C6H8Cl2N2Ni (P2/c)

This crystal was derived from C6H8Cl2N2Pd (P2/c) by replacing Pd by Ni.

Method
Structure relaxed by r2SCAN+rVV10 in our DFT code. Also run on that structure: the hybrid HSE06 (our DFT code). Relaxed separately: rVV10 (our DFT code).

Computing times, on virtual CPUs of a shared AMD EPYC server
Method | k-points | One run
r2SCAN+rVV10 (our DFT code) | 3×2×4 | 50 s on 2 CPUs
r2SCAN+rVV10 (VASP) | 3×2×4 | not given
rVV10 (our DFT code) | 3×2×4 | 58 s on 1 CPU
LAK (VASP) | 3×2×4 | not given
rMS-RPBEl (VASP) | 3×2×4 | not given
HSE06 (our DFT code) | 3×2×3 | 1.7 min on 2 CPUs
HSE12s+SOC (our DFT code) | 3×2×3 | 7.7 min on 8 CPUs
HSE06+BSE (VASP) | 5×3×5 | not given
One run is the wall time to compute the 38-atom cell from scratch, at fixed geometry with those k-points, plus any analysis of its bands, orbitals and charges, which differs between methods. Semilocal runs correct the energies, forces and stresses of HSE06 (our DFT code) and HSE12s+SOC (our DFT code) for a coarse k-mesh, and a single run's time leaves them out. The time of a method with +BSE in its name includes its semilocal bands and screening, but not the run whose gap it borrows.

The properties listed below are for a state with no moment on Ni. The formation energy's elemental references include diamond-cubic C. The HSE06 k-mesh is coarse, which can put its gap about 0.05 eV off.

Properties
Property | Method and value
Band gap (eV) | r2SCAN+rVV10 gives 1.15, HSE06 gives 3.69, rVV10 gives 0.64
Formation energy (eV/atom) | r2SCAN+rVV10 gives −0.282, rVV10 gives −0.285
Volume per atom (Å³) | r2SCAN+rVV10 gives 10.71, rVV10 gives 10.84
Bulk modulus (GPa) | rVV10 gives 18

In r2SCAN+rVV10 the gap is nearly direct; the valence edge is mainly Ni d; the conduction edge is mainly Ni d. Excitons were added by the Bethe-Salpeter equation (HSE06+BSE, in VASP), on r2SCAN bands moved rigidly to the gap of HSE06. In tests, such excitons' binding energies lay 10 to 90% above those of published calculations. The ions are held still. In a polar crystal their screening weakens the real binding, at times severalfold if it is well under 1 eV. In HSE06+BSE, the lowest direct exciton's binding energy is 3.08 eV. The binding energy counts from the smallest direct gap, and that exciton is dark or weak.

Stability
At 0 K, rVV10 finds no imaginary vibration at the zone centre.

Structure
{"space_group": "P2/c (No. 13)", "abc_angstrom": [6.806, 10.188, 6.651], "angles": [90, 118.08, 90], "sites": [["H", "4g", 0.2448, 0.3671, 0.3283], ["H", "4g", 0.1496, 0.3693, 0.0496], ["H", "4g", 0.0956, 0.1129, 0.1358], ["H", "4g", 0.3016, 0.0991, 0.6947], ["C", "4g", 0.3881, 0.2282, 0.2196], ["C", "4g", 0.2719, 0.1114, 0.1851], ["C", "4g", 0.3867, 0.0061, 0.7171], ["N", "4g", 0.2909, 0.3567, 0.2022], ["Cl", "4g", 0.2415, 0.6386, 0.1766], ["Ni", "2f", 0.5, 0.4916, 0.25]]}